Relaxed structures: Mn3Fe3Sn2

Biaxial strain was applied to Mn3Fe3Sn2 in the (0001) plane. Positive strain is tensile. The atoms and the rest of the lattice relaxed, so that the only stress is the imposed one.

Mn3Fe3Sn2 (P-6m2), -0.5% biaxial strain in the (0001) plane, spin-polarized, relaxed in PBEsol (VASP):
{"group": "P-6m2", "cell": {"a": 5.365, "c": 4.203}, "sites": [["Fe", "3j", 0.1502, 0.3003, 0], ["Mn", "3k", 0.3014, 0.1507, 0.5], ["Sn", "1d", "1/3", "2/3", 0.5], ["Sn", "1e", "2/3", "1/3", 0]]}

Mn3Fe3Sn2 (P-6m2), +0.5% biaxial strain in the (0001) plane, spin-polarized, relaxed in PBEsol (VASP):
{"group": "P-6m2", "cell": {"a": 5.419, "c": 4.175}, "sites": [["Fe", "3j", 0.1491, 0.2983, 0], ["Mn", "3k", 0.2994, 0.1497, 0.5], ["Sn", "1d", "1/3", "2/3", 0.5], ["Sn", "1e", "2/3", "1/3", 0]]}

Mn3Fe3Sn2 (P-6m2), +1% biaxial strain in the (0001) plane, spin-polarized, relaxed in PBEsol (VASP):
{"group": "P-6m2", "cell": {"a": 5.446, "c": 4.162}, "sites": [["Fe", "3j", 0.1486, 0.2973, 0], ["Mn", "3k", 0.2983, 0.1492, 0.5], ["Sn", "1d", "1/3", "2/3", 0.5], ["Sn", "1e", "2/3", "1/3", 0]]}

Mn3Fe3Sn2 (P-6m2), +1% biaxial strain in the (0001) plane, other dimensions held, spin-polarized, relaxed in PBEsol (VASP):
{"group": "P-6m2", "cell": {"a": 5.446, "c": 4.189}, "sites": [["Fe", "3j", 0.1485, 0.297, 0], ["Mn", "3k", 0.2984, 0.1492, 0.5], ["Sn", "1d", "1/3", "2/3", 0.5], ["Sn", "1e", "2/3", "1/3", 0]]}
